Relaxed structures: NbB2

Biaxial strain was applied to NbB2 in the (11-20) plane. Positive strain is tensile. The atoms and the rest of the lattice relaxed, so that the only stress is the imposed one.

NbB2 (P6/mmm), relaxed in PBE (VASP):
{"group": "P6/mmm", "cell": {"a": 3.118, "c": 3.341}, "sites": [["B", "2d", "1/3", "2/3", 0.5], ["Nb", "1a", 0, 0, 0]]}

NbB2 (P6/mmm), -1% biaxial strain in the (11-20) plane, relaxed in PBEsol (our DFT code):
{"group": "Cmmm", "cell": {"a": 3.112, "b": 5.309, "c": 3.255}, "sites": [["B", "4j", 0, 0.3333, 0.5], ["Nb", "2a", 0, 0, 0]]}

NbB2 (P6/mmm), -1% biaxial strain in the (11-20) plane, relaxed in PBE (VASP):
{"group": "Cmmm", "cell": {"a": 3.134, "b": 5.346, "c": 3.307}, "sites": [["B", "4j", 0, 0.3334, 0.5], ["Nb", "2a", 0, 0, 0]]}

NbB2 (P6/mmm), -1% biaxial strain in the (11-20) plane, relaxed in r2SCAN (our DFT code):
{"group": "Cmmm", "cell": {"a": 3.119, "b": 5.321, "c": 3.288}, "sites": [["B", "4j", 0, 0.3334, 0.5], ["Nb", "2a", 0, 0, 0]]}

NbB2 (P6/mmm), +1% biaxial strain in the (11-20) plane, relaxed in PBEsol (our DFT code):
{"group": "Cmmm", "cell": {"a": 3.081, "b": 5.417, "c": 3.32}, "sites": [["B", "4j", 0, 0.3333, 0.5], ["Nb", "2a", 0, 0, 0]]}

NbB2 (P6/mmm), +1% biaxial strain in the (11-20) plane, relaxed in PBE (VASP):
{"group": "Cmmm", "cell": {"a": 3.102, "b": 5.454, "c": 3.374}, "sites": [["B", "4j", 0, 0.3333, 0.5], ["Nb", "2a", 0, 0, 0]]}

NbB2 (P6/mmm), +1% biaxial strain in the (11-20) plane, relaxed in r2SCAN (our DFT code):
{"group": "Cmmm", "cell": {"a": 3.088, "b": 5.428, "c": 3.355}, "sites": [["B", "4j", 0, 0.3333, 0.5], ["Nb", "2a", 0, 0, 0]]}

NbB2 (P6/mmm), +2% biaxial strain in the (11-20) plane, relaxed in PBEsol (our DFT code):
{"group": "Cmmm", "cell": {"a": 3.066, "b": 5.47, "c": 3.353}, "sites": [["B", "4j", 0, 0.3333, 0.5], ["Nb", "2a", 0, 0, 0]]}

NbB2 (P6/mmm), +2% biaxial strain in the (11-20) plane, relaxed in PBE (VASP):
{"group": "Cmmm", "cell": {"a": 3.087, "b": 5.508, "c": 3.408}, "sites": [["B", "4j", 0, 0.3332, 0.5], ["Nb", "2a", 0, 0, 0]]}

NbB2 (P6/mmm), +2% biaxial strain in the (11-20) plane, relaxed in r2SCAN (our DFT code):
{"group": "Cmmm", "cell": {"a": 3.073, "b": 5.482, "c": 3.388}, "sites": [["B", "4j", 0, 0.3331, 0.5], ["Nb", "2a", 0, 0, 0]]}

NbB2 (P6/mmm), +2% biaxial strain in the (11-20) plane, other dimensions held, relaxed in PBEsol (our DFT code):
{"group": "Cmmm", "cell": {"a": 3.096, "b": 5.47, "c": 3.353}, "sites": [["B", "4j", 0, 0.3333, 0.5], ["Nb", "2a", 0, 0, 0]]}

NbB2 (P6/mmm), +2% biaxial strain in the (11-20) plane, other dimensions held, relaxed in PBE (VASP):
{"group": "Cmmm", "cell": {"a": 3.118, "b": 5.508, "c": 3.408}, "sites": [["B", "4j", 0, 0.3332, 0.5], ["Nb", "2a", 0, 0, 0]]}

NbB2 (P6/mmm), +2% biaxial strain in the (11-20) plane, other dimensions held, relaxed in r2SCAN (our DFT code):
{"group": "Cmmm", "cell": {"a": 3.103, "b": 5.482, "c": 3.388}, "sites": [["B", "4j", 0, 0.3332, 0.5], ["Nb", "2a", 0, 0, 0]]}
